Orthorhombic SrZn2O3 from first principles

The starting structure is a calculated one from the Open Quantum Materials Database.

The geometry is from r2SCAN (our DFT code, 500 eV cutoff) under symmetry constraints. Single-point runs followed with the hybrid HSE06 (our DFT code). Values from PBEsol (our DFT code) follow a separate relaxation.

Computing times, on virtual CPUs of a shared AMD EPYC server
Method | k-points | One run
r2SCAN (our DFT code) | 8×8×8 | 46 s on 1 CPU
PBEsol (our DFT code) | 8×8×8 | 27 s on 1 CPU
r2SCAN+D4 (our DFT code) | 8×8×8 | 21 s on 1 CPU
LMBJ (VASP) | 8×8×8 | not given
HSE06 (our DFT code) | 4×4×4 | 24 s on 1 CPU
DD-RSH-CAM (our DFT code) | 4×4×4 | 34 s on 1 CPU
RPA@r2SCAN (VASP) | n/a | not given
One run is the wall time to compute the 6-atom cell from scratch, at fixed geometry with those k-points, plus any analysis of its bands, orbitals and charges, which differs between methods. One run of DD-RSH-CAM (our DFT code) leaves out the run for its permittivity. The RPA's time for a cell covers about twenty starts of its program, on the primitive cell and several k-meshes, which count as one run.

The crystal is orthorhombic (Immm). Its primitive cell in POSCAR format:
SrZn2O3
1.0
-3.3218 0 0
0 4.2608 0
1.6609 -2.1304 -5.2162
O Zn Sr
3 2 1
Direct
0.5 0.5 0
0.3014 0.8014 0.6027
0.6986 0.1986 0.3973
0.6881 0.6881 0.3762
0.3119 0.3119 0.6238
0 0 0

Sr has 8 O at 2.66 to 2.70 Å; Zn has 5 O at 1.96 to 2.13 Å.

Band gap (eV): r2SCAN gives 1.87, HSE06 gives 2.99, PBEsol gives 1.30
Formation energy (eV/atom): r2SCAN gives −2.060, PBEsol gives −1.893
Volume per atom (Å³): r2SCAN gives 12.30, PBEsol gives 12.18
Mean static permittivity: r2SCAN gives 21.4, PBEsol gives 25.9
Bulk modulus (GPa): PBEsol gives 131
Harmonic-mean electron mass (m_e): r2SCAN gives 0.300, PBEsol gives 0.269

In r2SCAN the gap is indirect; the valence edge is mainly O p and Zn d; the conduction edge is mainly Zn s and O s. The hybrid DD-RSH-CAM in our DFT code disagrees on the band gap, giving 4.51 eV. LMBJ in the program VASP disagrees on the harmonic-mean electron mass, giving 0.395 m_e. The cohesive energies that follow leave out zero-point motion and spin-orbit coupling. Auxiliary-field quantum Monte Carlo (AFQMC, in our DFT code with VASP) gives a cohesive energy of 4.23 ± 0.10 eV/atom at the r2SCAN geometry, while PBEsol gives 4.40, r2SCAN gives 4.25, Hartree-Fock gives 2.54 and the RPA on Hartree-Fock's orbitals gives 3.87.

At 0 K, r2SCAN finds no imaginary vibration at the zone centre. The RPA's numerical error is about 5 meV per atom in a crystal with a clear gap and 15 in one without, or at times three times that, so it doesn't resolve smaller differences. In RPA@r2SCAN (VASP), at the r2SCAN geometry, this crystal's formation energy from the elements is −2.143 eV/atom.